Computed properties of YPt2B2 (Fddd)

YPt2B2 was modelled from YIr2B2 (Fddd) by replacing Ir by Pt.

How was it computed?
Our DFT code relaxed the cell in r2SCAN, with our DFT code's soft PAW datasets, plane waves to 500 eV, Gaussian smearing of 0.1 eV. That geometry also served for the hybrid HISS+SOC (our DFT code). A copy was also relaxed with PBEsol (our DFT code) and the machine-learned potential MACE-MPA-0.

Computing times, on virtual CPUs of a shared AMD EPYC server
Method | k-points | One run
r2SCAN (our DFT code) | 8×8×8 | 92 s on 1 CPU
r2SCAN (GPAW) | 8×8×8 | not given
PBEsol (our DFT code) | 8×8×8 | 60 s on 1 CPU
SCAN (VASP) | 8×8×8 | not given
v2-sregTM (VASP) | 8×8×8 | not given
HISS+SOC (our DFT code) | 8×8×8 | 9 min on 16 CPUs
HSE06 (our DFT code) | 8×8×8 | 2 min on 12 CPUs
MACE-MPA-0 | n/a | under 1 s on 1 CPU
One run is the wall time to compute the 10-atom cell from scratch, at fixed geometry with those k-points, plus any analysis of its bands, orbitals and charges, which differs between methods.

The cell's proportions changed by 32% as it relaxed. A machine-learned potential finds that this structure, once disturbed, distorts and gains at least 170 meV per atom. HISS+SOC tends to make a metal's bands too wide and its moments too large, so a GGA is often nearer to measurement. HISS is a doubly range-separated hybrid on PBE, with exact exchange only at middle range. The density of states is a broadened average over interpolated bands, and can be 20% or more from the value at the Fermi level itself.

Where are the atoms?
The crystal is orthorhombic (Fddd). Its primitive cell in POSCAR format:
YPt2B2
1.0
0 4.8675 4.6924
3.3217 0 4.6924
3.3217 4.8675 0
B Y Pt
4 2 4
Direct
0.0693 0.4307 0.0693
0.1807 0.8193 0.1807
0.4307 0.0693 0.4307
0.8193 0.1807 0.8193
0.75 0.75 0.75
0.5 0.5 0.5
0.1034 0.1034 0.3966
0.1466 0.1466 0.8534
0.3966 0.3966 0.1034
0.8534 0.8534 0.1466

What does the calculation predict?
Property | r2SCAN | PBEsol | HISS+SOC | MACE-MPA-0
Formation energy (eV/atom) | −0.679 | −0.611 | n/a | −0.630
Volume per atom (Å³) | 15.17 | 14.91 | n/a | 15.55
Density of states at E_F (states/eV per atom) | 0.38 | 0.40 | 0.31 | n/a
Highest phonon at Γ (cm⁻¹) | n/a | 799 | n/a | 649

It has no band gap in r2SCAN, and the states at the Fermi level are mainly Y d and Pt d. It has none in HISS+SOC or HSE06 either.

What is known of its stability?
At 0 K, PBEsol finds it unstable against strain.